Relaxed structures: WPt5Zn4

Films of WPt5Zn4 with (110) faces were cut to different thicknesses. Each has the bulk's composition, and bare surfaces. The in-plane lattice was held at the bulk's, and all atoms relaxed.

WPt5Zn4 (P4/mmm), relaxed in r2SCAN+rVV10:
{"group": "P4/mmm", "cell": {"a": 2.799, "c": 18.178}, "sites": [["Pt", "1d", 0.5, 0.5, 0.5], ["Pt", "2h", 0.5, 0.5, 0.1052], ["Pt", "2h", 0.5, 0.5, 0.3051], ["W", "1a", 0, 0, 0], ["Zn", "2g", 0, 0, 0.2078], ["Zn", "2g", 0, 0, 0.4025]]}

The (110) surface of WPt5Zn4 (P4/mmm), 3.9 Å film, relaxed in r2SCAN:
20
Lattice="18.2653 0 0 0 3.9719 0 0 0 14.9728" pbc="T T F"
Zn 3.818 1.986 6.412
Zn 7.344 1.986 6.405
Zn 10.922 1.986 6.405
Zn 14.447 1.986 6.412
Pt 1.947 0 6.526
Pt 16.319 0 6.526
Pt 5.562 0 6.554
Pt 9.133 0 6.573
Pt 12.704 0 6.554
W 0 1.986 6.689
W 0 0 8.283
Pt 1.947 1.986 8.447
Pt 5.562 1.986 8.419
Pt 9.133 1.986 8.4
Pt 12.704 1.986 8.419
Pt 16.319 1.986 8.447
Zn 3.818 0 8.561
Zn 7.344 0 8.568
Zn 10.922 0 8.568
Zn 14.447 0 8.561

The (110) surface of WPt5Zn4 (P4/mmm), 3.9 Å film, relaxed in PBEsol:
20
Lattice="18.2219 0 0 0 3.9504 0 0 0 14.9728" pbc="T T F"
Zn 3.8 1.975 6.415
Zn 7.326 1.975 6.405
Zn 10.896 1.975 6.405
Zn 14.422 1.975 6.415
Pt 1.936 0 6.535
Pt 16.286 0 6.535
Pt 5.548 0 6.564
Pt 9.111 0 6.581
Pt 12.674 0 6.564
W 0 1.975 6.681
W 0 0 8.291
Pt 1.936 1.975 8.438
Pt 5.548 1.975 8.409
Pt 9.111 1.975 8.392
Pt 12.674 1.975 8.409
Pt 16.286 1.975 8.438
Zn 3.8 0 8.557
Zn 7.326 0 8.568
Zn 10.896 0 8.568
Zn 14.422 0 8.557

The (110) surface of WPt5Zn4 (P4/mmm), 3.9 Å film, relaxed in r2SCAN+rVV10:
20
Lattice="18.1778 0 0 0 3.9582 0 0 0 14.9728" pbc="T T F"
Zn 3.807 1.979 6.405
Zn 7.313 1.979 6.399
Zn 10.865 1.979 6.399
Zn 14.371 1.979 6.405
Pt 1.95 0 6.529
Pt 16.228 0 6.529
Pt 5.542 0 6.552
Pt 9.089 0 6.569
Pt 12.636 0 6.552
W 0 1.979 6.688
W 0 0 8.285
Pt 1.95 1.979 8.444
Pt 5.542 1.979 8.421
Pt 9.089 1.979 8.403
Pt 12.636 1.979 8.421
Pt 16.228 1.979 8.444
Zn 3.807 0 8.568
Zn 7.313 0 8.574
Zn 10.865 0 8.574
Zn 14.371 0 8.568

The (110) surface of WPt5Zn4 (P4/mmm), 5.9 Å film, relaxed in r2SCAN:
30
Lattice="18.2653 0 0 0 3.9719 0 0 0 16.9455" pbc="T T F"
Zn 3.766 1.986 6.398
Zn 7.332 1.986 6.407
Zn 10.933 1.986 6.407
Zn 14.499 1.986 6.398
Pt 1.858 0 6.501
Pt 16.407 0 6.501
Pt 5.539 0 6.576
Pt 9.133 0 6.588
Pt 12.726 0 6.576
W 0 1.986 6.636
W 0 0 8.473
Zn 3.718 0 8.473
Zn 7.326 0 8.473
Zn 10.939 0 8.473
Zn 14.547 0 8.473
Pt 1.903 1.986 8.473
Pt 5.514 1.986 8.473
Pt 9.133 1.986 8.473
Pt 12.751 1.986 8.473
Pt 16.363 1.986 8.473
W 0 1.986 10.309
Pt 1.858 0 10.444
Pt 5.539 0 10.37
Pt 9.133 0 10.357
Pt 12.726 0 10.37
Pt 16.407 0 10.444
Zn 3.766 1.986 10.547
Zn 7.332 1.986 10.539
Zn 10.933 1.986 10.539
Zn 14.499 1.986 10.547

The (110) surface of WPt5Zn4 (P4/mmm), 5.9 Å film, relaxed in PBEsol:
30
Lattice="18.2219 0 0 0 3.9504 0 0 0 16.9455" pbc="T T F"
Zn 3.75 1.975 6.399
Zn 7.311 1.975 6.419
Zn 10.911 1.975 6.419
Zn 14.472 1.975 6.399
Pt 1.857 0 6.514
Pt 16.365 0 6.514
Pt 5.519 0 6.587
Pt 9.111 0 6.601
Pt 12.703 0 6.587
W 0 1.975 6.634
W 0 0 8.473
Zn 3.705 0 8.473
Zn 7.305 0 8.473
Zn 10.917 0 8.473
Zn 14.517 0 8.473
Pt 1.889 1.975 8.473
Pt 5.496 1.975 8.473
Pt 9.111 1.975 8.473
Pt 12.725 1.975 8.473
Pt 16.332 1.975 8.473
Pt 9.111 0 10.345
W 0 1.975 10.312
Pt 1.857 0 10.432
Pt 5.519 0 10.358
Pt 12.703 0 10.358
Pt 16.365 0 10.432
Zn 3.75 1.975 10.546
Zn 7.311 1.975 10.527
Zn 10.911 1.975 10.527
Zn 14.472 1.975 10.546

The (110) surface of WPt5Zn4 (P4/mmm), 5.9 Å film, relaxed in r2SCAN+rVV10:
30
Lattice="18.1778 0 0 0 3.9582 0 0 0 16.9455" pbc="T T F"
Zn 3.746 1.979 6.392
Zn 7.296 1.979 6.408
Zn 10.882 1.979 6.408
Zn 14.432 1.979 6.392
Pt 1.862 0 6.508
Pt 16.316 0 6.508
Pt 5.511 0 6.574
Pt 9.089 0 6.59
Pt 12.667 0 6.574
W 0 1.979 6.636
W 0 0 8.473
Zn 3.705 0 8.473
Zn 7.289 0 8.473
Zn 10.889 0 8.473
Zn 14.473 0 8.473
Pt 1.9 1.979 8.473
Pt 5.486 1.979 8.473
Pt 9.089 1.979 8.473
Pt 12.692 1.979 8.473
Pt 16.277 1.979 8.473
W 0 1.979 10.31
Pt 1.862 0 10.438
Pt 5.511 0 10.371
Pt 9.089 0 10.356
Pt 12.667 0 10.371
Pt 16.316 0 10.438
Zn 7.296 1.979 10.537
Zn 10.882 1.979 10.537
Zn 3.746 1.979 10.554
Zn 14.432 1.979 10.554

The (110) surface of WPt5Zn4 (P4/mmm), 7.9 Å film, relaxed in r2SCAN:
40
Lattice="18.2653 0 0 0 3.9719 0 0 0 18.9183" pbc="T T F"
Zn 3.781 1.986 6.368
Zn 7.338 1.986 6.384
Zn 10.928 1.986 6.384
Zn 14.485 1.986 6.368
Pt 1.95 0 6.544
Pt 5.543 0 6.537
Pt 12.722 0 6.537
Pt 16.315 0 6.544
Pt 9.133 0 6.559
W 0 1.986 6.662
W 0 0 8.37
Zn 7.339 0 8.45
Zn 10.927 0 8.45
Zn 3.786 0 8.455
Zn 14.479 0 8.455
Pt 1.925 1.986 8.496
Pt 5.568 1.986 8.466
Pt 9.133 1.986 8.476
Pt 12.697 1.986 8.466
Pt 16.34 1.986 8.496
Pt 1.925 0 10.422
Pt 9.133 0 10.443
Pt 16.34 0 10.422
Pt 5.568 0 10.452
Pt 12.697 0 10.452
W 0 1.986 10.548
Zn 3.786 1.986 10.463
Zn 7.339 1.986 10.469
Zn 10.927 1.986 10.469
Zn 14.479 1.986 10.463
W 0 0 12.256
Pt 1.95 1.986 12.375
Pt 5.543 1.986 12.382
Pt 9.133 1.986 12.359
Pt 12.722 1.986 12.382
Pt 16.315 1.986 12.375
Zn 7.338 0 12.535
Zn 10.928 0 12.535
Zn 3.781 0 12.551
Zn 14.485 0 12.551

The (110) surface of WPt5Zn4 (P4/mmm), 7.9 Å film, relaxed in PBEsol:
40
Lattice="18.2219 0 0 0 3.9504 0 0 0 18.9183" pbc="T T F"
Zn 3.762 1.975 6.382
Zn 7.319 1.975 6.403
Zn 10.903 1.975 6.403
Zn 14.46 1.975 6.382
Pt 1.931 0 6.556
Pt 5.527 0 6.558
Pt 9.111 0 6.582
Pt 12.695 0 6.558
Pt 16.291 0 6.556
W 0 1.975 6.661
W 0 0 8.392
Zn 3.765 0 8.459
Zn 7.317 0 8.46
Zn 10.904 0 8.46
Zn 14.457 0 8.459
Pt 1.912 1.975 8.498
Pt 5.545 1.975 8.473
Pt 9.111 1.975 8.483
Pt 12.677 1.975 8.473
Pt 16.31 1.975 8.498
Pt 1.912 0 10.42
Pt 5.545 0 10.445
Pt 9.111 0 10.436
Pt 12.677 0 10.445
Pt 16.31 0 10.42
W 0 1.975 10.526
Zn 3.765 1.975 10.459
Zn 7.317 1.975 10.458
Zn 10.904 1.975 10.458
Zn 14.457 1.975 10.459
W 0 0 12.258
Pt 9.111 1.975 12.337
Pt 1.931 1.975 12.362
Pt 5.527 1.975 12.36
Pt 12.695 1.975 12.36
Pt 16.291 1.975 12.362
Zn 3.762 0 12.536
Zn 7.319 0 12.516
Zn 10.903 0 12.516
Zn 14.46 0 12.536

The (110) surface of WPt5Zn4 (P4/mmm), 7.9 Å film, relaxed in r2SCAN+rVV10:
40
Lattice="18.1778 0 0 0 3.9582 0 0 0 18.9183" pbc="T T F"
Zn 3.762 1.979 6.367
Zn 7.304 1.979 6.386
Zn 10.874 1.979 6.386
Zn 14.416 1.979 6.367
Pt 1.946 0 6.55
Pt 5.518 0 6.54
Pt 12.66 0 6.54
Pt 16.231 0 6.55
Pt 9.089 0 6.563
W 0 1.979 6.664
W 0 0 8.378
Zn 3.77 0 8.457
Zn 7.304 0 8.454
Zn 10.874 0 8.454
Zn 14.408 0 8.457
Pt 1.923 1.979 8.498
Pt 5.54 1.979 8.468
Pt 9.089 1.979 8.478
Pt 12.637 1.979 8.468
Pt 16.255 1.979 8.498
Pt 1.923 0 10.42
Pt 9.089 0 10.44
Pt 16.255 0 10.42
Pt 5.54 0 10.45
Pt 12.637 0 10.45
W 0 1.979 10.54
Zn 3.77 1.979 10.461
Zn 7.304 1.979 10.465
Zn 10.874 1.979 10.465
Zn 14.408 1.979 10.461
W 0 0 12.255
Pt 1.946 1.979 12.368
Pt 5.518 1.979 12.378
Pt 9.089 1.979 12.355
Pt 12.66 1.979 12.378
Pt 16.231 1.979 12.368
Zn 7.304 0 12.532
Zn 10.874 0 12.532
Zn 3.762 0 12.551
Zn 14.416 0 12.551
